Computed properties of Cd2BeSeTe2 (Imm2)

This crystal was derived from Cd2ZnSeTe2 (Imm2; itself made from CdTe by substitution) by replacing Zn by Be.

r2SCAN: meta-GGA DFT (our DFT code), gave the structure
HSE06: hybrid DFT (our DFT code), at the r2SCAN geometry
PBEsol: plane-wave DFT (our DFT code), relaxed for itself

Computing times, on virtual CPUs of a shared AMD EPYC server
Method | k-points | One run
r2SCAN (our DFT code) | 5×5×5 | 58 s on 1 CPU
PBEsol (our DFT code) | 5×5×5 | 28 s on 1 CPU
MN15-L (VASP) | 5×5×5 | not given
r2SCAN+D4+SOC (our DFT code) | 5×5×5 | 1.8 min on 1 CPU
HISS+SOC (our DFT code) | 3×3×3 | 3.6 min on 2 CPUs
HSE06 (our DFT code) | 3×3×3 | 54 s on 1 CPU
One run is the wall time to compute the 6-atom cell from scratch, at fixed geometry with those k-points, plus any analysis of its bands, orbitals and charges, which differs between methods.

Spin-orbit coupling is left out of the properties listed below, though the crystal holds Te. For the thermal conductivity, force constants were fitted to randomly displaced supercells, with k-meshes of their own, for the phonons' Boltzmann equation with three-phonon, four-phonon and isotope scattering. The crystal is perfect, ordered and at its 0 K volume, and conduction and scattering by electrons are left out. With r2SCAN or PBEsol, half of about 90 measured crystals came within a fifth and nine in ten within a factor of 2, not counting the softest and most anharmonic, for which no value is given. A random alloy can conduct several times less than an ordered one, and tens of times less if its masses differ widely. A learned potential lacks long-range dipole forces, and is typically 10 to 25% from DFT.

The crystal is orthorhombic (Imm2). Its primitive cell in fractional coordinates:
a, b, c = 4.298, 4.244, 9.861 Å; α, β, γ = 102.43°, 77.41°, 90°
Be 0.0072 0.9928 0.9857
Se 0.066 0.434 0.8681
Cd 0.3414 0.6586 0.3171
Cd 0.6498 0.3502 0.7004
Te 0.7467 0.7533 0.5066
Te 0.4389 0.0611 0.1221

Band gap (eV): r2SCAN gives 1.35, HSE06 gives 1.73, PBEsol gives 0.86
Formation energy (eV/atom): r2SCAN gives −0.544, PBEsol gives −0.386
Volume per atom (Å³): r2SCAN gives 28.54, PBEsol gives 27.72
Mean lattice thermal conductivity at 300 K (W/(m K)): r2SCAN gives 3.19

In r2SCAN the gap is direct; the valence edge is mainly Te p; the conduction edge is mainly Cd s and Te s.

At 0 K, r2SCAN finds no imaginary vibration at the zone centre.